Relaxed structures: TaN

One point defect at a time was put into TaN: N vacancy; Ta vacancy; H interstitial. The perfect cell has 36 atoms. Its lattice was held, and the atoms relaxed.

A neutral N vacancy in TaN (P-6m2), 36-atom cell, relaxed in r2SCAN (VASP):
{"group": "R3m", "cell": {"a": 8.822, "c": 17.334}, "sites": [["N", "3a", 0, 0, 0.2786], ["N", "3a", 0, 0, 0.4447], ["N", "3a", 0, 0, 0.6111], ["N", "3a", 0, 0, 0.7777], ["N", "3a", 0, 0, 0.9437], ["N", "18c", 0.0005, 0.3337, 0.2778], ["N", "18c", 0.0006, 0.3337, 0.7778], ["Ta", "9b", 0.2217, 0.4435, 0.6939], ["Ta", "9b", 0.2217, 0.4435, 0.1944], ["Ta", "9b", 0.2219, 0.4438, 0.8615], ["Ta", "9b", 0.2219, 0.4439, 0.0278], ["Ta", "9b", 0.2221, 0.4442, 0.3613], ["Ta", "9b", 0.2221, 0.4443, 0.5277]]}

A neutral Ta vacancy in TaN (P-6m2), 36-atom cell, relaxed in r2SCAN (VASP):
{"group": "R3m", "cell": {"a": 8.822, "c": 17.334}, "sites": [["N", "9b", 0.0973, 0.5486, 0.6648], ["N", "9b", 0.0979, 0.5489, 0.8352], ["N", "9b", 0.1099, 0.5549, 0.3349], ["N", "9b", 0.1101, 0.555, 0.165], ["N", "9b", 0.1103, 0.5551, 0.9997], ["N", "9b", 0.1103, 0.5551, 0.5003], ["Ta", "3a", 0, 0, 0.2416], ["Ta", "3a", 0, 0, 0.4149], ["Ta", "3a", 0, 0, 0.5835], ["Ta", "3a", 0, 0, 0.7519], ["Ta", "3a", 0, 0, 0.9256], ["Ta", "18c", 0.0002, 0.3346, 0.9166], ["Ta", "18c", 0.0008, 0.3383, 0.75]]}

A neutral H interstitial in TaN (P-6m2), 36-atom cell, relaxed in r2SCAN (VASP):
{"group": "R3m", "cell": {"a": 8.822, "c": 17.334}, "sites": [["H", "3a", 0, 0, 0.1402], ["N", "9b", 0.2208, 0.4415, 0.8906], ["N", "9b", 0.2208, 0.4416, 0.7228], ["N", "9b", 0.2217, 0.1108, 0.8901], ["N", "9b", 0.2219, 0.1109, 0.7233], ["N", "9b", 0.2219, 0.1109, 0.3901], ["N", "9b", 0.222, 0.111, 0.5565], ["Ta", "9b", 0.1026, 0.5513, 0.8067], ["Ta", "9b", 0.1108, 0.2216, 0.8067], ["Ta", "9b", 0.1109, 0.5555, 0.9733], ["Ta", "9b", 0.111, 0.222, 0.9734], ["Ta", "9b", 0.111, 0.5555, 0.1399], ["Ta", "9b", 0.1111, 0.5555, 0.3067]]}
